Relaxed structures: InGa2Bi3

The amount of Sn in InGa2Bi3 was varied, by putting it in place of one Ga atom (site 1 of 2) in cells of 24 and 12 atoms. In each cell the atoms and the lattice relaxed.

Sn substituting for Ga (site 1 of 2) in InGa2Bi3 (P3m1), 12.5% Sn, relaxed in PBE (Quantum ESPRESSO):
{"group": "P3m1", "cell": {"a": 9.384, "c": 11.519}, "sites": [["Bi", "1a", 0, 0, 0.0128], ["Bi", "1b", "1/3", "2/3", 0.6759], ["Bi", "1c", "2/3", "1/3", 0.3206], ["Bi", "3d", 0.1675, 0.3349, 0.3213], ["Bi", "3d", 0.35, 0.175, 0.6726], ["Bi", "3d", 0.5006, 0.0012, 0.0014], ["Ga", "1c", "2/3", "1/3", 0.0781], ["Ga", "3d", 0.0053, 0.5027, 0.7589], ["Ga", "3d", 0.1691, 0.3383, 0.0783], ["In", "1b", "1/3", "2/3", 0.4185], ["In", "3d", 0.3328, 0.1664, 0.414], ["Sn", "1a", 0, 0, 0.7549]]}

Sn substituting for Ga (site 1 of 2) in InGa2Bi3 (P3m1), 25% Sn, relaxed in PBE (Quantum ESPRESSO):
12
Lattice="2.3692 -4.1036 0 -4.7384 0 0 0 0 -23.1955" pbc="T T T"
Bi 0 0 -23.134
Ga 0 0 -20.324
Bi 0 -2.736 -19.487
In 0 -2.736 -16.52
Bi -2.369 -1.368 -15.453
Ga -2.369 -1.368 -12.662
Bi 0 0 -11.863
Sn 0 0 -8.874
Bi 0 -2.736 -7.663
In 0 -2.736 -4.625
Bi -2.369 -1.368 -3.596
Ga -2.369 -1.368 -0.77
